Relaxed structures: Zr5Sb3S

In Zr5Sb3S, one Sb atom in 12 was replaced by Mo or Pb. All runs used one cell of 36 atoms, in which the atoms and the lattice relaxed.

Zr5Sb3S (P63/mcm), relaxed in r2SCAN (our DFT code):
{"group": "P6_3/mcm", "cell": {"a": 8.461, "c": 6.094}, "sites": [["S", "2b", 0, 0, 0], ["Sb", "6g", 0, 0.3979, 0.75], ["Zr", "4d", "1/3", "2/3", 0], ["Zr", "6g", 0, 0.2503, 0.25]]}

Zr5Sb3S (P63/mcm), relaxed in PBEsol (our DFT code):
{"group": "P6_3/mcm", "cell": {"a": 8.373, "c": 6.023}, "sites": [["S", "2b", 0, 0, 0], ["Sb", "6g", 0, 0.3989, 0.25], ["Zr", "4d", "1/3", "2/3", 0], ["Zr", "6g", 0, 0.2485, 0.75]]}

Zr5Sb3S (P63/mcm), relaxed in N12 (VASP):
{"group": "P6_3/mcm", "cell": {"a": 8.328, "c": 6.003}, "sites": [["S", "2b", 0, 0, 0], ["Sb", "6g", 0, 0.3998, 0.75], ["Zr", "4d", "1/3", "2/3", 0], ["Zr", "6g", 0, 0.2476, 0.25]]}

Zr5Sb3S (P63/mcm), relaxed in HSE06 (our DFT code):
{"group": "P6_3/mcm", "cell": {"a": 8.411, "c": 6.065}, "sites": [["S", "2b", 0, 0, 0], ["Sb", "6g", 0, 0.3983, 0.75], ["Zr", "4d", "1/3", "2/3", 0], ["Zr", "6g", 0, 0.2492, 0.25]]}

Mo substituting for Sb in Zr5Sb3S (P63/mcm), 1 in 12, relaxed in r2SCAN (our DFT code):
{"group": "Amm2", "cell": {"a": 12.095, "b": 14.709, "c": 8.462}, "sites": [["Mo", "2b", 0.5, 0, 0.5791], ["S", "4c", 0.1246, 0, 0.0027], ["S", "4c", 0.3746, 0, 0.0007], ["Sb", "2a", 0, 0, 0.6015], ["Sb", "4c", 0.2682, 0, 0.4063], ["Sb", "4d", 0, 0.1991, 0.1993], ["Sb", "4e", 0.5, 0.1972, 0.1959], ["Sb", "8f", 0.2487, 0.1984, 0.8017], ["Zr", "2a", 0, 0, 0.2509], ["Zr", "2b", 0.5, 0, 0.2614], ["Zr", "4c", 0.2495, 0, 0.7479], ["Zr", "4d", 0, 0.1269, 0.876], ["Zr", "4e", 0.5, 0.1183, 0.858], ["Zr", "8f", 0.1253, 0.165, 0.4996], ["Zr", "8f", 0.2491, 0.1247, 0.1289], ["Zr", "8f", 0.3765, 0.1681, 0.5031]]}

Mo substituting for Sb in Zr5Sb3S (P63/mcm), 1 in 12, relaxed in PBEsol (our DFT code):
{"group": "Amm2", "cell": {"a": 11.968, "b": 14.54, "c": 8.369}, "sites": [["Mo", "2b", 0.5, 0, 0.5801], ["S", "4c", 0.1244, 0, 0.0011], ["S", "4c", 0.3746, 0, 0.0014], ["Sb", "2a", 0, 0, 0.6002], ["Sb", "4c", 0.2667, 0, 0.4062], ["Sb", "4d", 0, 0.1994, 0.1995], ["Sb", "4e", 0.5, 0.1975, 0.1965], ["Sb", "8f", 0.2491, 0.1991, 0.8014], ["Zr", "2a", 0, 0, 0.2486], ["Zr", "2b", 0.5, 0, 0.2593], ["Zr", "4c", 0.2504, 0, 0.7501], ["Zr", "4d", 0, 0.1256, 0.876], ["Zr", "4e", 0.5, 0.1185, 0.8622], ["Zr", "8f", 0.1255, 0.1651, 0.4996], ["Zr", "8f", 0.2488, 0.1236, 0.1272], ["Zr", "8f", 0.3768, 0.1676, 0.5033]]}

Mo substituting for Sb in Zr5Sb3S (P63/mcm), 1 in 12, relaxed in N12 (VASP):
{"group": "Amm2", "cell": {"a": 11.931, "b": 14.459, "c": 8.34}, "sites": [["Mo", "2b", 0.5, 0, 0.5781], ["S", "4c", 0.1244, 0, 0.0015], ["S", "4c", 0.3746, 0, 0.0004], ["Sb", "2a", 0, 0, 0.5994], ["Sb", "4c", 0.2664, 0, 0.4066], ["Sb", "4d", 0, 0.1997, 0.2002], ["Sb", "4e", 0.5, 0.1983, 0.1973], ["Sb", "8f", 0.2493, 0.1994, 0.8007], ["Zr", "2a", 0, 0, 0.2483], ["Zr", "2b", 0.5, 0, 0.2568], ["Zr", "4c", 0.2485, 0, 0.7514], ["Zr", "4d", 0, 0.1251, 0.8766], ["Zr", "4e", 0.5, 0.1195, 0.8658], ["Zr", "8f", 0.1252, 0.1654, 0.4998], ["Zr", "8f", 0.249, 0.1234, 0.1263], ["Zr", "8f", 0.3764, 0.1679, 0.5026]]}

Mo substituting for Sb in Zr5Sb3S (P63/mcm), 1 in 12, relaxed in HSE06 (our DFT code):
{"group": "Amm2", "cell": {"a": 12.014, "b": 14.634, "c": 8.425}, "sites": [["Mo", "2b", 0.5, 0, 0.5766], ["S", "4c", 0.1245, 0, 0.0029], ["S", "4c", 0.3746, 0, 0.0004], ["Sb", "2a", 0, 0, 0.6009], ["Sb", "4c", 0.2688, 0, 0.4071], ["Sb", "4d", 0, 0.1992, 0.1998], ["Sb", "4e", 0.5, 0.1975, 0.1962], ["Sb", "8f", 0.2486, 0.1987, 0.8013], ["Zr", "2a", 0, 0, 0.2502], ["Zr", "2b", 0.5, 0, 0.2606], ["Zr", "4c", 0.2477, 0, 0.7485], ["Zr", "4d", 0, 0.1267, 0.8768], ["Zr", "4e", 0.5, 0.1183, 0.8586], ["Zr", "8f", 0.1252, 0.1651, 0.4998], ["Zr", "8f", 0.2495, 0.1243, 0.1285], ["Zr", "8f", 0.3765, 0.1679, 0.5033]]}

Pb substituting for Sb in Zr5Sb3S (P63/mcm), 1 in 12, relaxed in r2SCAN (our DFT code):
{"group": "Amm2", "cell": {"a": 12.164, "b": 14.681, "c": 8.488}, "sites": [["Pb", "2a", 0, 0, 0.6022], ["S", "4c", 0.1257, 0, 0.9977], ["S", "4c", 0.3757, 0, 0.002], ["Sb", "2b", 0.5, 0, 0.6018], ["Sb", "4c", 0.2474, 0, 0.399], ["Sb", "4d", 0, 0.1985, 0.2001], ["Sb", "4e", 0.5, 0.1991, 0.1987], ["Sb", "8f", 0.2502, 0.1987, 0.8005], ["Zr", "2a", 0, 0, 0.2459], ["Zr", "2b", 0.5, 0, 0.2515], ["Zr", "4c", 0.2541, 0, 0.7496], ["Zr", "4d", 0, 0.1268, 0.8777], ["Zr", "4e", 0.5, 0.1255, 0.8746], ["Zr", "8f", 0.1253, 0.1684, 0.4999], ["Zr", "8f", 0.2502, 0.1251, 0.1253], ["Zr", "8f", 0.3751, 0.1667, 0.4993]]}

Pb substituting for Sb in Zr5Sb3S (P63/mcm), 1 in 12, relaxed in PBEsol (our DFT code):
{"group": "Amm2", "cell": {"a": 12.037, "b": 14.521, "c": 8.396}, "sites": [["Pb", "2a", 0, 0, 0.6014], ["S", "4c", 0.1256, 0, 0.9975], ["S", "4c", 0.3757, 0, 0.0018], ["Sb", "2b", 0.5, 0, 0.6008], ["Sb", "4c", 0.2474, 0, 0.3999], ["Sb", "4d", 0, 0.1991, 0.2007], ["Sb", "4e", 0.5, 0.1996, 0.1991], ["Sb", "8f", 0.2502, 0.1991, 0.8001], ["Zr", "2a", 0, 0, 0.244], ["Zr", "2b", 0.5, 0, 0.2493], ["Zr", "4c", 0.2539, 0, 0.7517], ["Zr", "4d", 0, 0.1258, 0.8788], ["Zr", "4e", 0.5, 0.1244, 0.8757], ["Zr", "8f", 0.1254, 0.1685, 0.4999], ["Zr", "8f", 0.2501, 0.124, 0.1243], ["Zr", "8f", 0.3751, 0.1668, 0.4993]]}

Pb substituting for Sb in Zr5Sb3S (P63/mcm), 1 in 12, relaxed in N12 (VASP):
{"group": "Amm2", "cell": {"a": 12.001, "b": 14.454, "c": 8.356}, "sites": [["Pb", "2b", 0.5, 0, 0.6008], ["S", "4c", 0.1242, 0, 0.002], ["S", "4c", 0.3743, 0, 0.9971], ["Sb", "2a", 0, 0, 0.5998], ["Sb", "4c", 0.2526, 0, 0.4007], ["Sb", "4d", 0, 0.2, 0.1996], ["Sb", "4e", 0.5, 0.1996, 0.2013], ["Sb", "8f", 0.2496, 0.1996, 0.7996], ["Zr", "2a", 0, 0, 0.2484], ["Zr", "2b", 0.5, 0, 0.2423], ["Zr", "4c", 0.2454, 0, 0.7526], ["Zr", "4d", 0, 0.124, 0.8761], ["Zr", "4e", 0.5, 0.1256, 0.8801], ["Zr", "8f", 0.1248, 0.1668, 0.4994], ["Zr", "8f", 0.2498, 0.1235, 0.1238], ["Zr", "8f", 0.3743, 0.1688, 0.4997]]}

Pb substituting for Sb in Zr5Sb3S (P63/mcm), 1 in 12, relaxed in HSE06 (our DFT code):
{"group": "Amm2", "cell": {"a": 12.105, "b": 14.596, "c": 8.441}, "sites": [["Pb", "2a", 0, 0, 0.6016], ["S", "4c", 0.1258, 0, 0.9975], ["S", "4c", 0.3758, 0, 0.0021], ["Sb", "2b", 0.5, 0, 0.6012], ["Sb", "4c", 0.2473, 0, 0.3994], ["Sb", "4d", 0, 0.1987, 0.2004], ["Sb", "4e", 0.5, 0.1994, 0.1989], ["Sb", "8f", 0.2502, 0.1989, 0.8003], ["Zr", "2a", 0, 0, 0.2445], ["Zr", "2b", 0.5, 0, 0.2504], ["Zr", "4c", 0.2547, 0, 0.7506], ["Zr", "4d", 0, 0.1262, 0.8785], ["Zr", "4e", 0.5, 0.125, 0.8752], ["Zr", "8f", 0.1253, 0.1685, 0.5], ["Zr", "8f", 0.2502, 0.1245, 0.1247], ["Zr", "8f", 0.3751, 0.1667, 0.4993]]}
